Relaxed structures: Ni3Cu3Sn2

Biaxial strain was applied to Ni3Cu3Sn2 in the (100) plane. Positive strain is tensile. Indices refer to the conventional cell of the ordered crystal (Amm2). On the hexagonal axes of the simpler crystal in which Ni and Cu aren't told apart, (100) is of the type {0001}. The atoms and the rest of the lattice relaxed, so that the only stress is the imposed one.

Ni3Cu3Sn2 (Amm2), relaxed in PBE (VASP):
{"group": "Amm2", "cell": {"a": 4.308, "b": 5.45, "c": 9.358}, "sites": [["Cu", "2a", 0, 0, 0.1555], ["Cu", "4e", 0.5, 0.2303, 0.0787], ["Ni", "2b", 0.5, 0, 0.8359], ["Ni", "4d", 0, 0.2455, 0.9204], ["Sn", "2a", 0, 0, 0.6714], ["Sn", "2b", 0.5, 0, 0.3391]]}

Ni3Cu3Sn2 (Amm2), relaxed in LAK (VASP):
{"group": "Amm2", "cell": {"a": 4.346, "b": 5.463, "c": 9.412}, "sites": [["Cu", "2a", 0, 0, 0.1551], ["Cu", "4e", 0.5, 0.2309, 0.0793], ["Ni", "2b", 0.5, 0, 0.8362], ["Ni", "4d", 0, 0.2466, 0.9201], ["Sn", "2a", 0, 0, 0.6712], ["Sn", "2b", 0.5, 0, 0.3388]]}

Ni3Cu3Sn2 (Amm2), -2.4% biaxial strain in the (100) plane, relaxed in PBE (VASP):
{"group": "Amm2", "cell": {"a": 4.404, "b": 5.318, "c": 9.134}, "sites": [["Cu", "2a", 0, 0, 0.157], ["Cu", "4e", 0.5, 0.2335, 0.0797], ["Ni", "2b", 0.5, 0, 0.8342], ["Ni", "4d", 0, 0.2472, 0.9198], ["Sn", "2a", 0, 0, 0.6712], ["Sn", "2b", 0.5, 0, 0.3385]]}

Ni3Cu3Sn2 (Amm2), -1.2% biaxial strain in the (100) plane, relaxed in PBE (VASP):
{"group": "Amm2", "cell": {"a": 4.355, "b": 5.384, "c": 9.247}, "sites": [["Cu", "2a", 0, 0, 0.1563], ["Cu", "4e", 0.5, 0.2319, 0.0792], ["Ni", "2b", 0.5, 0, 0.835], ["Ni", "4d", 0, 0.2464, 0.9201], ["Sn", "2a", 0, 0, 0.6713], ["Sn", "2b", 0.5, 0, 0.3388]]}

Ni3Cu3Sn2 (Amm2), +1.2% biaxial strain in the (100) plane, relaxed in PBE (VASP):
{"group": "Amm2", "cell": {"a": 4.263, "b": 5.515, "c": 9.471}, "sites": [["Cu", "2a", 0, 0, 0.1547], ["Cu", "4e", 0.5, 0.2287, 0.0781], ["Ni", "2b", 0.5, 0, 0.837], ["Ni", "4d", 0, 0.2442, 0.9206], ["Sn", "2a", 0, 0, 0.6714], ["Sn", "2b", 0.5, 0, 0.3394]]}

Ni3Cu3Sn2 (Amm2), +2.4% biaxial strain in the (100) plane, relaxed in PBE (VASP):
{"group": "Amm2", "cell": {"a": 4.219, "b": 5.58, "c": 9.584}, "sites": [["Cu", "2a", 0, 0, 0.154], ["Cu", "4e", 0.5, 0.2271, 0.0774], ["Ni", "2b", 0.5, 0, 0.8381], ["Ni", "4d", 0, 0.2427, 0.9209], ["Sn", "2a", 0, 0, 0.6715], ["Sn", "2b", 0.5, 0, 0.3397]]}

Ni3Cu3Sn2 (Amm2), +2.4% biaxial strain in the (100) plane, relaxed in LAK (VASP):
{"group": "Amm2", "cell": {"a": 4.261, "b": 5.593, "c": 9.633}, "sites": [["Cu", "2a", 0, 0, 0.1557], ["Cu", "4e", 0.5, 0.2256, 0.0775], ["Ni", "2b", 0.5, 0, 0.8369], ["Ni", "4d", 0, 0.2423, 0.921], ["Sn", "2a", 0, 0, 0.6705], ["Sn", "2b", 0.5, 0, 0.34]]}

Ni3Cu3Sn2 (Amm2), +2.4% biaxial strain in the (100) plane, other dimensions held, relaxed in PBE (VASP):
{"group": "Amm2", "cell": {"a": 4.308, "b": 5.58, "c": 9.584}, "sites": [["Cu", "2a", 0, 0, 0.1535], ["Cu", "4e", 0.5, 0.2274, 0.0776], ["Ni", "2b", 0.5, 0, 0.8374], ["Ni", "4d", 0, 0.2443, 0.9209], ["Sn", "2a", 0, 0, 0.6722], ["Sn", "2b", 0.5, 0, 0.3397]]}
